Relaxed structures: Si

Films of Si with (001) faces were cut to different thicknesses. Hydrogen caps every broken bond. The in-plane lattice was held at the bulk's, and all atoms relaxed.

The (001) surface of Si (Cmcm), 6.4 Å film, hydrogen-capped, relaxed in PBE (GPAW):
8
Lattice="5.7159 0.0001 0 -1.3015 3.631 0 0 0 19.9523" pbc="T T F"
H 4.184 1.5 6.506
Si 4.349 1.559 7.999
Si 0.298 0.107 8.818
Si 2.463 0.883 9.281
Si 1.951 2.748 10.671
Si 4.117 3.524 11.134
Si 0.065 2.072 11.953
H 0.231 2.132 13.447

The (001) surface of Si (Cmcm), 12.8 Å film, hydrogen-capped, relaxed in PBE (GPAW):
14
Lattice="5.7159 0.0001 0 -1.3015 3.631 0 0 0 26.3333" pbc="T T F"
H 4.187 1.501 6.509
Si 4.37 1.566 8.001
Si 0.324 0.116 8.809
Si 2.487 0.892 9.296
Si 1.978 2.758 10.688
Si 4.151 3.537 11.122
Si 0.09 2.081 11.983
Si 0.09 2.081 14.35
Si 4.151 3.537 15.211
Si 1.978 2.758 15.645
Si 2.487 0.892 17.037
Si 0.324 0.116 17.524
Si 4.37 1.566 18.333
H 4.187 1.501 19.824

The (001) surface of Si (Cmcm), 19.1 Å film, hydrogen-capped, relaxed in PBE (GPAW):
20
Lattice="5.7159 0.0001 0 -1.3015 3.631 0 0 0 32.7143" pbc="T T F"
H 4.181 1.499 6.51
Si 4.364 1.564 8.002
Si 0.318 0.114 8.809
Si 2.482 0.889 9.297
Si 1.972 2.756 10.69
Si 4.145 3.535 11.123
Si 0.084 2.079 11.984
Si 0.07 2.074 14.352
Si 4.125 3.527 15.202
Si 1.954 2.749 15.66
Si 2.46 0.882 17.054
Si 0.29 0.104 17.512
Si 4.344 1.557 18.362
Si 4.33 1.552 20.73
Si 0.269 0.096 21.592
Si 2.442 0.875 22.025
Si 1.933 2.742 23.417
Si 4.096 3.517 23.905
Si 0.051 2.067 24.712
H 0.234 2.133 26.204
